Relaxed structures: Al2GaP2As

Films of Al2GaP2As with (010) faces were cut to different thicknesses. Each has the bulk's composition, and bare surfaces. Indices refer to the conventional cell of the ordered crystal (Imm2). On the tetragonal axes of the simpler crystal in which P and As aren't told apart, (010) is of the type {100}. The in-plane lattice was held at the bulk's, and all atoms relaxed.

The (010) surface of Al2GaP2As (Imm2), 3.9 Å film, relaxed in PBE (VASP):
12
Lattice="3.9492 0 0 0 16.7221 0 0 0 14.9746" pbc="T T F"
As 0 9.595 5.894
P 0 3.828 6.458
P 0 15.175 6.58
Ga 1.975 8.584 6.919
Al 1.975 2.993 7.417
Al 1.975 14.173 7.359
Al 0 5.811 7.615
Al 0 11.354 7.557
Ga 0 0.223 8.056
P 1.975 6.814 8.395
P 1.975 12.189 8.517
As 1.975 1.234 9.08

The (010) surface of Al2GaP2As (Imm2), 5.9 Å film, relaxed in PBE (VASP):
18
Lattice="3.9492 0 0 0 16.7221 0 0 0 16.9492" pbc="T T F"
As 0 9.795 6.223
P 0 4.227 6.345
P 0 15.259 6.318
Al 1.975 3.075 6.864
Ga 1.975 8.535 6.882
Al 1.975 14.118 6.875
As 1.975 1.193 8.475
Al 0 5.368 8.475
P 1.975 6.76 8.475
Al 0 10.959 8.475
P 1.975 12.358 8.475
Ga 0 16.386 8.475
Al 1.975 3.075 10.085
Ga 1.975 8.535 10.067
Al 1.975 14.118 10.074
P 0 4.227 10.604
P 0 15.259 10.631
As 0 9.795 10.726

The (010) surface of Al2GaP2As (Imm2), 7.9 Å film, relaxed in PBE (VASP):
24
Lattice="3.9492 0 0 0 16.7221 0 0 0 18.9237" pbc="T T F"
As 0 9.774 6.246
P 0 4.29 6.318
P 0 15.221 6.285
Al 1.975 3.175 6.915
Ga 1.975 8.583 7.035
Al 1.975 14.15 6.979
Ga 0 16.508 8.294
As 1.975 1.273 8.439
Al 0 5.456 8.384
Al 0 11.042 8.388
P 1.975 6.813 8.58
P 1.975 12.409 8.552
P 0 15.174 10.344
P 0 4.048 10.372
Al 1.975 2.681 10.535
As 0 9.634 10.485
Al 1.975 13.817 10.539
Ga 1.975 8.147 10.63
Ga 0 0.222 11.889
Al 0 5.789 11.945
Al 0 11.537 12.009
P 1.975 6.859 12.638
P 1.975 12.651 12.605
As 1.975 1.413 12.678
